Trigonal Ir3Pb2Se2 from first principles

This crystal was modelled from Rh3Pb2Se2 (R-3m) by replacing Rh by Ir.

We optimised the atoms and lattice with plane-wave r2SCAN in VASP, keeping the symmetry. For comparison we relaxed it with the machine-learned potential MACE-MPA-0.

Computing times, on virtual CPUs of a shared server
Method | k-points | One run
r2SCAN (VASP) | 8×8×8 | not given
r2SCAN (GPAW) | 8×8×8 | 3.5 min on 8 CPUs
r2SCAN+rVV10 (VASP) | 8×8×8 | not given
MACE-MPA-0 | n/a | under 1 s on 1 CPU
One run is the wall time to compute the 7-atom cell from scratch, at fixed geometry with those k-points, plus any analysis of its bands, orbitals and charges, which differs between methods.

The density of states is a broadened average over interpolated bands, and can be 20% or more from the value at the Fermi level itself.

The crystal is trigonal (R-3m). Its primitive cell in extended XYZ format, in Å:
7
Lattice="2.9067 1.6782 4.9361 -2.9067 1.6782 4.9361 0 -3.3563 4.9361" pbc="T T T"
Se 0 0 11.646
Se 0 0 3.163
Ir 1.453 -0.839 4.936
Ir 0 1.678 4.936
Ir -1.453 -0.839 4.936
Pb 0 0 0
Pb 0 0 7.404

At 0 K, r2SCAN finds it unstable, with imaginary vibration at the zone centre (down to 61i cm⁻¹).

Property | Method and value
Formation energy (eV/atom) | r2SCAN gives −0.092, MACE-MPA-0 gives 0.018
Volume per atom (Å³) | r2SCAN gives 20.64, MACE-MPA-0 gives 20.97
Bulk modulus (GPa) | r2SCAN gives 94, MACE-MPA-0 gives 73
Density of states at E_F (states/eV per atom) | r2SCAN gives 0.27
Shear modulus (GPa) | r2SCAN gives 45, MACE-MPA-0 gives 28
Debye temperature from elasticity (K) | r2SCAN gives 223, MACE-MPA-0 gives 176
Highest phonon at Γ (cm⁻¹) | r2SCAN gives 264, MACE-MPA-0 gives 183

It has no band gap in r2SCAN, and the states at the Fermi level are mainly Ir d.